Relaxed structures: In4GaAlN6

One point defect at a time was put into In4GaAlN6: N vacancy (next to 1 Ga and 3 In); In vacancy (site 2 of 2); Cu interstitial. The perfect cell has 24 atoms. Its lattice was held, and the atoms relaxed.

In4GaAlN6 (R3), relaxed in r2SCAN:
{"group": "R3", "cell": {"a": 5.897, "c": 16.61}, "sites": [["Al", "3a", 0, 0, 0.5028], ["Ga", "3a", 0, 0, 0.1657], ["In", "3a", 0, 0, 0.8333], ["In", "9b", 0.0024, 0.6733, 0.3341], ["N", "3a", 0, 0, 0.2822], ["N", "3a", 0, 0, 0.6177], ["N", "3a", 0, 0, 0.9605], ["N", "9b", 0.0342, 0.6905, 0.1319]]}

In4GaAlN6 (R3), relaxed in PBEsol:
{"group": "R3", "cell": {"a": 5.887, "c": 16.593}, "sites": [["Al", "3a", 0, 0, 0.5027], ["Ga", "3a", 0, 0, 0.1656], ["In", "3a", 0, 0, 0.8333], ["In", "9b", 0.0024, 0.6733, 0.3342], ["N", "3a", 0, 0, 0.2822], ["N", "3a", 0, 0, 0.6179], ["N", "3a", 0, 0, 0.9605], ["N", "9b", 0.0331, 0.6901, 0.1317]]}

In4GaAlN6 (R3), relaxed in r2SCAN+D3(BJ):
{"group": "R3", "cell": {"a": 5.878, "c": 16.561}, "sites": [["Al", "3a", 0, 0, 0.5028], ["Ga", "3a", 0, 0, 0.1656], ["In", "3a", 0, 0, 0.8332], ["In", "9b", 0.0025, 0.6735, 0.3341], ["N", "3a", 0, 0, 0.2821], ["N", "3a", 0, 0, 0.6177], ["N", "3a", 0, 0, 0.9605], ["N", "9b", 0.0342, 0.6906, 0.1319]]}

A neutral N vacancy (next to 1 Ga and 3 In) in In4GaAlN6 (R3), 24-atom cell, relaxed in r2SCAN:
23
Lattice="2.9485 -5.1069 0 2.9485 5.1069 0 -2.9485 -1.7023 11.0731" pbc="T T T"
N 1.12 -1.563 2.225
N 3.983 -0.189 2.225
N 0.793 1.752 2.225
Ga 0 0 2.54
In 2.948 1.702 2.798
Al 2.948 -1.702 2.866
N 2.948 -1.702 4.774
N 2.948 1.702 4.921
In 1.159 -5.111 5.541
In 0.898 -1.548 5.541
In 0.891 1.552 5.541
N 1.116 -4.985 7.737
N 0.811 -1.648 7.737
N 1.022 1.527 7.737
Ga 0 -3.405 8.265
In 2.948 -1.702 8.292
Al 0 0 8.354
N 0 -3.405 10.213
N 0 0 10.26
N 2.948 -1.702 10.437
In 0.984 -5.061 11.069
In -1.926 -3.429 11.069
In 0.942 -1.724 11.069

A neutral N vacancy (next to 1 Ga and 3 In) in In4GaAlN6 (R3), 24-atom cell, relaxed in PBEsol:
23
Lattice="2.9433 -5.0979 0 2.9433 5.0979 0 -2.9433 -1.6993 11.0621" pbc="T T T"
In 3.925 -3.354 0
In 1.019 -1.722 0
In 3.886 -0.022 0
N 1.114 -1.565 2.221
N 3.974 -0.182 2.221
N 0.799 1.747 2.221
Ga 0 0 2.55
In 2.943 1.699 2.795
Al 2.943 -1.699 2.861
N 2.943 -1.699 4.774
N 2.943 1.699 4.916
In 1.16 -5.103 5.535
In 0.896 -1.542 5.535
In 0.888 1.547 5.535
N 1.11 -4.979 7.725
N 0.814 -1.647 7.725
N 1.02 1.528 7.725
Ga 0 -3.399 8.253
In 2.943 -1.699 8.281
Al 0 0 8.344
N 0 -3.399 10.203
N 0 0 10.254
N 2.943 -1.699 10.421

A neutral N vacancy (next to 1 Ga and 3 In) in In4GaAlN6 (R3), 24-atom cell, relaxed in r2SCAN+D3(BJ):
23
Lattice="2.9392 -5.0909 0 2.9392 5.0909 0 -2.9392 -1.697 11.0405" pbc="T T T"
In 3.92 -3.348 -0.001
In 1.019 -1.72 -0.001
In 3.879 -0.022 -0.001
N 1.117 -1.558 2.221
N 3.971 -0.188 2.221
N 0.791 1.746 2.221
Ga 0 0 2.548
In 2.939 1.697 2.788
Al 2.939 -1.697 2.859
N 2.939 -1.697 4.763
N 2.939 1.697 4.907
In 1.16 -5.095 5.521
In 0.893 -1.538 5.521
In 0.886 1.543 5.521
N 1.113 -4.97 7.711
N 0.808 -1.642 7.711
N 1.018 1.521 7.711
Ga 0 -3.394 8.237
In 2.939 -1.697 8.263
Al 0 0 8.329
N 0 -3.394 10.18
N 0 0 10.23
N 2.939 -1.697 10.403

A neutral In vacancy (site 2 of 2) in In4GaAlN6 (R3), 24-atom cell, spin-polarized, relaxed in r2SCAN:
23
Lattice="2.9485 -5.1069 0 2.9485 5.1069 0 -2.9485 -1.7023 11.0731" pbc="T T T"
In 3.926 -3.373 0.034
In 1.013 -1.714 0.034
In 3.906 -0.02 0.034
N 3.398 -3.36 2.112
N 1.288 -1.263 2.112
N 4.159 -0.485 2.112
Ga 0 0 2.783
Al 2.948 -1.702 2.862
N 2.948 -1.702 4.744
N 0 0 4.698
N 2.948 1.702 5.01
In 1.03 -5.138 5.537
In 0.987 -1.646 5.537
In 0.932 1.678 5.537
N 1.116 -4.982 7.718
N 0.808 -1.649 7.718
N 1.024 1.524 7.718
Ga 0 -3.405 8.296
In 2.948 -1.702 8.301
Al 0 0 8.354
N 0 -3.405 10.216
N 0 0 10.277
N 2.948 -1.702 10.396

A neutral In vacancy (site 2 of 2) in In4GaAlN6 (R3), 24-atom cell, spin-polarized, relaxed in PBEsol:
23
Lattice="2.9433 -5.0979 0 2.9433 5.0979 0 -2.9433 -1.6993 11.0621" pbc="T T T"
In 3.918 -3.367 0.047
In 1.012 -1.709 0.047
In 3.9 -0.022 0.047
N 3.392 -3.355 2.105
N 1.285 -1.26 2.105
N 4.153 -0.483 2.105
Ga 0 0 2.781
Al 2.943 -1.699 2.863
N 0 0 4.7
N 2.943 -1.699 4.752
N 2.943 1.699 4.976
In 1.018 -5.112 5.527
In 0.975 -1.66 5.527
In 0.95 1.675 5.527
N 1.11 -4.975 7.713
N 0.811 -1.649 7.713
N 1.023 1.527 7.713
Ga 0 -3.399 8.282
In 2.943 -1.699 8.283
Al 0 0 8.344
N 0 -3.399 10.208
N 0 0 10.275
N 2.943 -1.699 10.38

A neutral In vacancy (site 2 of 2) in In4GaAlN6 (R3), 24-atom cell, spin-polarized, relaxed in r2SCAN+D3(BJ):
23
Lattice="2.9392 -5.0909 0 2.9392 5.0909 0 -2.9392 -1.697 11.0405" pbc="T T T"
In 3.917 -3.362 0.037
In 1.008 -1.711 0.037
In 3.892 -0.018 0.037
N 3.4 -3.349 2.111
N 1.278 -1.27 2.111
N 4.139 -0.472 2.111
Ga 0 0 2.78
Al 2.939 -1.697 2.859
N 2.939 -1.697 4.735
N 0 0 4.688
N 2.939 1.697 4.964
In 1.023 -5.117 5.519
In 0.981 -1.646 5.519
In 0.936 1.672 5.519
N 1.112 -4.965 7.694
N 0.804 -1.645 7.694
N 1.023 1.519 7.694
Ga 0 -3.394 8.272
In 2.939 -1.697 8.274
Al 0 0 8.326
N 0 -3.394 10.189
N 0 0 10.243
N 2.939 -1.697 10.366

A neutral Cu interstitial in In4GaAlN6 (R3), 24-atom cell, relaxed in r2SCAN:
25
Lattice="2.9485 -5.1069 0 2.9485 5.1069 0 -2.9485 -1.7023 11.0731" pbc="T T T"
Cu 1.977 0.157 1.602
N 1.164 -1.551 2.177
N 3.958 -0.275 2.182
N 0.736 1.706 2.186
Ga -0.138 0.011 2.823
Al 2.991 -1.789 2.859
In 3.033 1.878 2.863
N 2.948 -1.729 4.731
N -0.016 -0.022 4.713
N 2.96 1.709 4.925
In 0.954 1.663 5.547
In 0.999 -5.141 5.556
In 0.994 -1.662 5.582
N 1.12 -4.982 7.704
N 0.818 -1.647 7.719
N 1.035 1.527 7.696
Ga 0.005 -3.403 8.236
In 2.962 -1.705 8.26
Al 0.008 0.007 8.286
N 0 -3.382 10.158
N 0.01 0.018 10.163
N 2.966 -1.692 10.369
In 0.98 -5.023 10.979
In 0.986 -1.7 10.993
In 1.008 1.664 10.999

A neutral Cu interstitial in In4GaAlN6 (R3), 24-atom cell, relaxed in PBEsol:
25
Lattice="2.9433 -5.0979 0 2.9433 5.0979 0 -2.9433 -1.6993 11.0621" pbc="T T T"
Cu 1.97 0.155 1.616
N 1.161 -1.557 2.163
N 3.94 -0.256 2.165
N 0.757 1.703 2.168
Al 2.992 -1.788 2.848
Ga -0.143 0.015 2.813
In 3.03 1.881 2.877
N 2.944 -1.728 4.723
N -0.017 -0.022 4.704
N 2.954 1.704 4.934
In 0.948 1.659 5.547
In 0.999 -5.137 5.556
In 0.996 -1.656 5.581
N 1.113 -4.975 7.699
N 0.819 -1.646 7.714
N 1.032 1.527 7.69
Ga 0.004 -3.398 8.223
In 2.956 -1.703 8.25
Al 0.007 0.006 8.28
N -0.003 -3.374 10.147
N 0.007 0.015 10.166
N 2.962 -1.691 10.358
In 0.974 -5.013 10.964
In 0.986 -1.7 10.979
In 1.006 1.661 10.989

A neutral Cu interstitial in In4GaAlN6 (R3), 24-atom cell, relaxed in r2SCAN+D3(BJ):
25
Lattice="2.9392 -5.0909 0 2.9392 5.0909 0 -2.9392 -1.697 11.0405" pbc="T T T"
Cu 1.966 0.151 1.584
N 1.157 -1.549 2.174
N 3.945 -0.27 2.176
N 0.736 1.702 2.18
Ga -0.135 0.008 2.814
Al 2.982 -1.783 2.85
In 3.023 1.864 2.853
N 2.939 -1.724 4.717
N -0.015 -0.023 4.699
N 2.951 1.701 4.912
In 0.996 -5.127 5.542
In 0.95 1.657 5.532
In 0.992 -1.658 5.567
N 1.116 -4.964 7.683
N 0.816 -1.641 7.698
N 1.032 1.523 7.674
Ga 0.005 -3.391 8.211
In 2.953 -1.699 8.235
Al 0.008 0.008 8.261
N -0.002 -3.367 10.128
N 0.008 0.019 10.133
N 2.959 -1.685 10.34
In 0.976 -5.001 10.948
In 0.985 -1.692 10.962
In 1.003 1.657 10.969
